Relaxed structures: Fe

Films of Fe were cut with (001), (110) or (111) faces. Each has the bulk's composition, and bare surfaces. The in-plane lattice was held at the bulk's, and all atoms relaxed.

The (110) surface of Fe (Im-3m), 10.0 Å film, spin-polarized, relaxed in PBE (VASP):
5
Lattice="2.4497 0 0 -0.8166 2.3096 0 0 0 21.0009" pbc="T T F"
Fe 0.817 1.155 6.491
Fe 0 0 8.489
Fe 0.817 1.155 10.5
Fe 0 0 12.512
Fe 0.817 1.155 14.51

The (111) surface of Fe (Im-3m), 10.6 Å film, spin-polarized, relaxed in PBE (VASP):
13
Lattice="4.0004 0 0 -2.0002 3.4644 0 0 0 22.799" pbc="T T F"
Fe 2 1.155 6.585
Fe 0 2.31 7.363
Fe 0 0 8.028
Fe 2 1.155 8.943
Fe 0 2.31 9.764
Fe 0 0 10.577
Fe 2 1.155 11.4
Fe 0 2.31 12.222
Fe 0 0 13.035
Fe 2 1.155 13.856
Fe 0 2.31 14.771
Fe 0 0 15.436
Fe 2 1.155 16.214
